Relaxed structures: In3PAs2

Biaxial strain was applied to In3PAs2 in the (001) plane. Positive strain is tensile. The atoms and the rest of the lattice relaxed, so that the only stress is the imposed one.

In3PAs2 (Imm2), -1.6% biaxial strain in the (001) plane, relaxed in r2SCAN (VASP):
{"group": "Imm2", "cell": {"a": 4.205, "b": 12.61, "c": 6.14}, "sites": [["As", "4d", 0, 0.166, 0.9994], ["In", "2a", 0, 0, 0.7401], ["In", "4d", 0, 0.3373, 0.7549], ["P", "2b", 0, 0.5, 0.0012]]}

In3PAs2 (Imm2), -1.6% biaxial strain in the (001) plane, relaxed in PBEsol (VASP):
{"group": "Imm2", "cell": {"a": 4.19, "b": 12.571, "c": 6.122}, "sites": [["As", "4d", 0, 0.166, 0.9992], ["In", "2a", 0, 0, 0.7398], ["In", "4d", 0, 0.3375, 0.7552], ["P", "2b", 0, 0.5, 0.0014]]}

In3PAs2 (Imm2), -0.8% biaxial strain in the (001) plane, relaxed in r2SCAN (VASP):
{"group": "Imm2", "cell": {"a": 4.239, "b": 12.712, "c": 6.088}, "sites": [["As", "4d", 0, 0.166, 0.9994], ["In", "2a", 0, 0, 0.7402], ["In", "4d", 0, 0.3373, 0.7549], ["P", "2b", 0, 0.5, 0.0013]]}

In3PAs2 (Imm2), -0.8% biaxial strain in the (001) plane, relaxed in PBEsol (VASP):
{"group": "Imm2", "cell": {"a": 4.224, "b": 12.673, "c": 6.069}, "sites": [["As", "4d", 0, 0.1661, 0.9992], ["In", "2a", 0, 0, 0.7398], ["In", "4d", 0, 0.3375, 0.7552], ["P", "2b", 0, 0.5, 0.0015]]}

In3PAs2 (Imm2), +0.8% biaxial strain in the (001) plane, relaxed in r2SCAN (VASP):
{"group": "Imm2", "cell": {"a": 4.307, "b": 12.917, "c": 5.983}, "sites": [["As", "4d", 0, 0.1661, 0.9993], ["In", "2a", 0, 0, 0.7402], ["In", "4d", 0, 0.3373, 0.7549], ["P", "2b", 0, 0.5, 0.0014]]}

In3PAs2 (Imm2), +0.8% biaxial strain in the (001) plane, relaxed in PBEsol (VASP):
{"group": "Imm2", "cell": {"a": 4.292, "b": 12.877, "c": 5.958}, "sites": [["As", "4d", 0, 0.1662, 0.0008], ["In", "2a", 0, 0, 0.2601], ["In", "4d", 0, 0.3376, 0.245], ["P", "2b", 0, 0.5, 0.9984]]}

In3PAs2 (Imm2), +1.6% biaxial strain in the (001) plane, relaxed in r2SCAN (VASP):
{"group": "Imm2", "cell": {"a": 4.341, "b": 13.02, "c": 5.929}, "sites": [["As", "4d", 0, 0.1662, 0.0007], ["In", "2a", 0, 0, 0.2598], ["In", "4d", 0, 0.3374, 0.2451], ["P", "2b", 0, 0.5, 0.9986]]}

In3PAs2 (Imm2), +1.6% biaxial strain in the (001) plane, relaxed in PBEsol (VASP):
{"group": "Imm2", "cell": {"a": 4.327, "b": 12.979, "c": 5.903}, "sites": [["As", "4d", 0, 0.1663, 0.9992], ["In", "2a", 0, 0, 0.7399], ["In", "4d", 0, 0.3376, 0.755], ["P", "2b", 0, 0.5, 0.0017]]}

In3PAs2 (Imm2), +1.6% biaxial strain in the (001) plane, other dimensions held, relaxed in r2SCAN (VASP):
{"group": "Imm2", "cell": {"a": 4.341, "b": 13.02, "c": 6.036}, "sites": [["As", "4d", 0, 0.1661, 0.9994], ["In", "2a", 0, 0, 0.7403], ["In", "4d", 0, 0.3373, 0.7548], ["P", "2b", 0, 0.5, 0.0012]]}

In3PAs2 (Imm2), +1.6% biaxial strain in the (001) plane, other dimensions held, relaxed in PBEsol (VASP):
{"group": "Imm2", "cell": {"a": 4.327, "b": 12.979, "c": 6.015}, "sites": [["As", "4d", 0, 0.1662, 0.9993], ["In", "2a", 0, 0, 0.74], ["In", "4d", 0, 0.3376, 0.755], ["P", "2b", 0, 0.5, 0.0014]]}
